Relaxed structures: FeCoNi3

Films of FeCoNi3 were cut with (001), (010) or (110) faces. Each has the bulk's composition, and bare surfaces. Indices refer to the conventional cell of the ordered crystal (Cmcm). The in-plane lattice was held at the bulk's, and all atoms relaxed.

The (001) surface of FeCoNi3 (Cmcm), 13.9 Å film, spin-polarized, relaxed in PBEsol:
40
Lattice="8.8313 0 0 -0.7012 3.4487 0 0 0 25.1224" pbc="T T F"
Fe 2.541 0.517 6.512
Ni 5.97 1.214 6.547
Ni 0.474 1.892 6.546
Ni 3.894 2.587 6.554
Co 7.272 3.274 6.553
Co 0.837 0.17 8.169
Ni 4.234 0.861 8.223
Ni 7.64 1.553 8.242
Ni 2.176 2.238 8.206
Fe 5.588 2.932 8.209
Fe 2.544 0.517 9.966
Ni 5.958 1.211 9.969
Ni 0.492 1.896 9.959
Ni 3.88 2.585 9.967
Co 7.286 3.277 9.974
Co 0.842 0.171 11.685
Ni 4.243 0.863 11.694
Ni 7.646 1.555 11.694
Ni 2.166 2.236 11.696
Fe 5.587 2.932 11.687
Fe 2.543 0.517 13.435
Ni 5.964 1.213 13.426
Ni 0.484 1.894 13.429
Ni 3.888 2.586 13.428
Co 7.288 3.278 13.437
Co 0.844 0.172 15.149
Ni 4.25 0.864 15.155
Ni 7.639 1.553 15.164
Ni 2.172 2.237 15.153
Fe 5.586 2.931 15.156
Fe 2.543 0.517 16.913
Ni 5.954 1.211 16.917
Ni 0.49 1.895 16.88
Ni 3.897 2.588 16.899
Co 7.294 3.279 16.953
Co 0.858 0.174 18.569
Ni 4.236 0.861 18.569
Ni 7.656 1.557 18.576
Ni 2.161 2.235 18.576
Fe 5.59 2.932 18.611

The (001) surface of FeCoNi3 (Cmcm), 13.9 Å film, spin-polarized, relaxed in r2SCAN:
40
Lattice="8.8528 -0.0188 0 -0.7103 3.4932 0 0 0 25.1224" pbc="T T F"
Fe 2.512 0.511 6.472
Ni 5.973 1.214 6.489
Ni 0.476 1.916 6.52
Ni 3.913 2.614 6.514
Co 7.301 3.303 6.472
Co 0.848 0.172 8.173
Ni 4.255 0.865 8.178
Ni 7.649 1.555 8.199
Ni 2.194 2.265 8.166
Fe 5.591 2.956 8.2
Fe 2.547 0.518 9.941
Ni 0.489 1.918 9.935
Ni 3.883 2.608 9.95
Co 7.299 3.303 9.946
Ni 5.957 1.211 9.95
Co 0.841 0.171 11.685
Ni 4.254 0.865 11.69
Ni 7.664 1.558 11.684
Ni 2.176 2.261 11.688
Fe 5.605 2.958 11.687
Fe 2.537 0.516 13.436
Ni 5.966 1.213 13.434
Ni 0.479 1.916 13.438
Ni 3.888 2.609 13.432
Co 7.301 3.303 13.437
Co 0.843 0.171 15.177
Ni 4.259 0.866 15.173
Ni 7.653 1.556 15.187
Ni 2.185 2.263 15.172
Fe 5.596 2.957 15.181
Fe 2.551 0.519 16.922
Ni 0.493 1.919 16.923
Ni 3.887 2.609 16.945
Co 7.294 3.302 16.95
Ni 5.949 1.21 16.956
Ni 4.229 0.86 18.608
Ni 7.666 1.559 18.603
Ni 2.17 2.26 18.634
Fe 5.631 2.964 18.65
Co 0.841 0.171 18.65

The (010) surface of FeCoNi3 (Cmcm), 17.3 Å film, spin-polarized, relaxed in PBEsol:
20
Lattice="3.4636 0 0 0 3.5193 0 0 0 28.5999" pbc="T T F"
Co 2.598 0 6.555
Ni 0.866 1.76 6.559
Fe 0.866 0 8.214
Ni 2.598 1.76 8.211
Ni 2.598 0 9.985
Ni 0.866 1.76 9.97
Ni 0.866 0 11.728
Fe 2.598 1.76 11.699
Ni 2.598 0 13.447
Co 0.866 1.76 13.442
Ni 0.866 0 15.153
Co 2.598 1.76 15.158
Ni 2.598 0 16.871
Fe 0.866 1.76 16.9
Ni 0.866 0 18.615
Ni 2.598 1.76 18.63
Fe 2.598 0 20.386
Ni 0.866 1.76 20.389
Co 0.866 0 22.045
Ni 2.598 1.76 22.04

The (010) surface of FeCoNi3 (Cmcm), 17.3 Å film, spin-polarized, relaxed in r2SCAN:
20
Lattice="3.4987 0 0 0 3.5647 0 0 0 28.5999" pbc="T T F"
Co 2.624 0 6.491
Ni 0.875 1.782 6.532
Fe 0.875 0 8.233
Ni 2.624 1.782 8.203
Ni 2.624 0 9.973
Ni 0.875 1.782 9.966
Ni 0.875 0 11.72
Fe 2.624 1.782 11.709
Ni 2.624 0 13.446
Co 0.875 1.782 13.445
Ni 0.875 0 15.154
Co 2.624 1.782 15.155
Ni 2.624 0 16.88
Fe 0.875 1.782 16.891
Ni 0.875 0 18.627
Ni 2.624 1.782 18.634
Fe 2.624 0 20.367
Ni 0.875 1.782 20.397
Co 0.875 0 22.109
Ni 2.624 1.782 22.068

The (110) surface of FeCoNi3 (Cmcm), 13.8 Å film, spin-polarized, relaxed in PBEsol:
40
Lattice="3.4636 0 0 0 8.8313 0 0 0 26.4522" pbc="T T F"
Co 2.598 7.894 6.616
Fe 0.866 6.299 6.894
Ni 2.598 4.616 7.273
Ni 0.866 2.909 7.595
Ni 2.598 1.187 7.903
Ni 0.866 8.352 8.22
Ni 2.598 6.657 8.608
Ni 0.866 4.955 8.944
Fe 2.598 3.247 9.236
Co 0.866 1.534 9.566
Co 2.598 8.705 9.937
Fe 0.866 6.994 10.309
Ni 2.598 5.279 10.664
Ni 0.866 3.565 10.993
Ni 2.598 1.89 11.324
Ni 0.866 0.223 11.663
Ni 2.598 7.371 12.009
Ni 0.866 5.648 12.37
Fe 2.598 3.937 12.714
Co 0.866 2.241 13.057
Co 2.598 0.564 13.395
Fe 0.866 7.699 13.738
Ni 2.598 5.988 14.082
Ni 0.866 4.265 14.443
Ni 2.598 2.582 14.789
Ni 0.866 0.915 15.129
Ni 2.598 8.071 15.46
Ni 0.866 6.357 15.789
Fe 2.598 4.642 16.143
Co 0.866 2.931 16.515
Co 2.598 1.27 16.886
Fe 0.866 8.389 17.216
Ni 2.598 6.681 17.508
Ni 0.866 4.979 17.844
Ni 2.598 3.284 18.232
Ni 0.866 1.618 18.55
Ni 2.598 8.727 18.857
Ni 0.866 7.02 19.179
Fe 2.598 5.337 19.558
Co 0.866 3.742 19.836

The (110) surface of FeCoNi3 (Cmcm), 13.8 Å film, spin-polarized, relaxed in r2SCAN:
40
Lattice="3.4987 0 0 0 8.8528 0 0 0 26.4522" pbc="T T F"
Co 2.624 7.911 6.556
Fe 0.875 6.219 6.829
Ni 2.624 4.558 7.228
Ni 0.875 2.878 7.547
Ni 2.624 1.185 7.827
Ni 0.875 8.346 8.118
Ni 2.624 6.625 8.529
Ni 0.875 4.94 8.903
Fe 2.624 3.226 9.229
Co 0.875 1.502 9.524
Co 2.624 8.714 9.888
Fe 0.875 7.008 10.266
Ni 2.624 5.281 10.635
Ni 0.875 3.569 10.978
Ni 2.624 1.88 11.306
Ni 0.875 0.213 11.638
Ni 2.624 7.372 11.993
Ni 0.875 5.659 12.359
Fe 2.624 3.936 12.717
Co 0.875 2.236 13.062
Co 2.624 0.576 13.39
Fe 0.875 7.728 13.735
Ni 2.624 6.005 14.094
Ni 0.875 4.293 14.459
Ni 2.624 2.598 14.814
Ni 0.875 0.932 15.146
Ni 2.624 8.096 15.474
Ni 0.875 6.383 15.817
Fe 2.624 4.657 16.186
Co 0.875 2.951 16.564
Co 2.624 1.309 16.928
Fe 0.875 8.438 17.223
Ni 2.624 6.725 17.549
Ni 0.875 5.04 17.924
Ni 2.624 3.319 18.334
Ni 0.875 1.626 18.625
Ni 2.624 8.786 18.905
Ni 0.875 7.106 19.224
Fe 2.624 5.445 19.623
Co 0.875 3.753 19.896
